Crystal record: SrIr2In2 (P4/nmm)

The starting structure is a calculated one from the Alexandria database (agm002243863).

The geometry is from r2SCAN (our DFT code, 500 eV cutoff) under symmetry constraints. Values from PBEsol (our DFT code) and the machine-learned potential PET-MAD-S 1.6 follow a separate relaxation.

Computing times, on virtual CPUs of a shared AMD EPYC server
Method | k-points | One run
r2SCAN (our DFT code) | 7×7×3 | 75 s on 1 CPU
r2SCAN (VASP) | 7×7×3 | not given
PBEsol (our DFT code) | 7×7×3 | 42 s on 1 CPU
TASK (VASP) | 7×7×3 | not given
r2SCAN+rVV10 (our DFT code) | 7×7×3 | 84 s on 2 CPUs
HSE06 (our DFT code) | 7×7×3 | 3 min on 6 CPUs
HSEsol (our DFT code) | 7×7×3 | 3.3 min on 6 CPUs
PET-MAD-S 1.6 | n/a | under 1 s on 1 CPU
One run is the wall time to compute the 10-atom cell from scratch, at fixed geometry with those k-points, plus any analysis of its bands, orbitals and charges, which differs between methods.

The density of states is a broadened average over interpolated bands, and can be 20% or more from the value at the Fermi level itself.

The crystal is tetragonal (P4/nmm). Its primitive cell in POSCAR format:
SrIr2In2
1.0
4.565 0 0
0 4.565 0
0 0 10.8325
Sr In Ir
2 4 4
Direct
0.5 0 0.2321
0 0.5 0.7679
0 0 0.5
0.5 0.5 0.5
0.5 0 0.8741
0 0.5 0.1259
0 0 0
0.5 0.5 0
0.5 0 0.6301
0 0.5 0.3699

Property | r2SCAN | PBEsol | PET-MAD-S 1.6
Formation energy (eV/atom) | −0.339 | −0.191 | −0.325
Volume per atom (Å³) | 22.57 | 22.09 | 22.68
Density of states at E_F (states/eV per atom) | 0.39 | 0.41 | n/a
Highest phonon at Γ (cm⁻¹) | n/a | 207 | 194

It has no band gap in r2SCAN. It has none in HSE06 or HSEsol either.

At 0 K, PBEsol finds it unstable, with imaginary vibration at the zone centre (down to 42i cm⁻¹).